Crystal record: Rb2KAg3Bi2 (R-3m)

Rb2KAg3Bi2 was built from Rb2KAu3Bi2 (R-3m) by replacing Au by Ag.

The geometry is from r2SCAN (VASP, 500 eV cutoff) under symmetry constraints. Single-point runs followed with the hybrid HSE06 (VASP). Values from PBEsol (VASP) and the machine-learned potential MACE-MPA-0 follow a separate relaxation.

Computing times, on virtual CPUs of a shared Intel Xeon server
Method | k-points | One run
r2SCAN (VASP) | 7×7×7 | not given
r2SCAN (GPAW) | 7×7×7 | 15 min on 8 CPUs
PBEsol (VASP) | 7×7×7 | not given
SCAN (GPAW) | 7×7×7 | 15 min on 8 CPUs
HSE06 (VASP) | 6×6×6 | not given
r2SCAN50 (VASP) | 3×3×3 | not given
MACE-MPA-0 | n/a | under 1 s on 1 CPU
One run is the wall time to compute the 8-atom cell from scratch, at fixed geometry with those k-points, plus any analysis of its bands, orbitals and charges, which differs between methods. HSE06 (VASP) takes its exact exchange from every second k-point along each axis. Semilocal runs correct the energies, forces and stresses of r2SCAN50 (VASP) for a coarse k-mesh, and a single run's time leaves them out.

Spin-orbit coupling is left out of the properties listed below, though the crystal holds Bi.

The crystal is trigonal (R-3m). Its primitive cell in extended XYZ format, in Å:
8
Lattice="0 -3.2006 5.5437 0 -3.2006 -5.5437 7.7589 3.2006 -1.8479" pbc="T T T"
K 0 0 0
Rb 1.917 -3.201 1.848
Rb 5.842 0 -3.696
Ag 3.879 -1.6 -0.924
Ag 3.879 1.6 -0.924
Ag 3.879 0 1.848
Bi 5.99 0 0
Bi 1.769 -3.201 -1.848

Property | Method and value
Band gap (eV) | r2SCAN gives 1.39, HSE06 gives 1.52, PBEsol gives 1.05
Formation energy (eV/atom) | r2SCAN gives −0.318, PBEsol gives −0.214, MACE-MPA-0 gives −0.252
Volume per atom (Å³) | r2SCAN gives 34.42, PBEsol gives 32.94, MACE-MPA-0 gives 35.54
Bulk modulus (GPa) | MACE-MPA-0 gives 19
Harmonic-mean hole mass (m_e) | r2SCAN gives 0.84, PBEsol gives 0.72

In r2SCAN the gap is indirect; the valence edge is mainly Bi p. r2SCAN50 typically makes a semiconductor's gap 2.2 eV too wide. The hybrid r2SCAN50 in the program VASP disagrees on the band gap, giving 3.36 eV.

At 0 K, MACE-MPA-0 finds no imaginary vibration in a supercell of 64 atoms.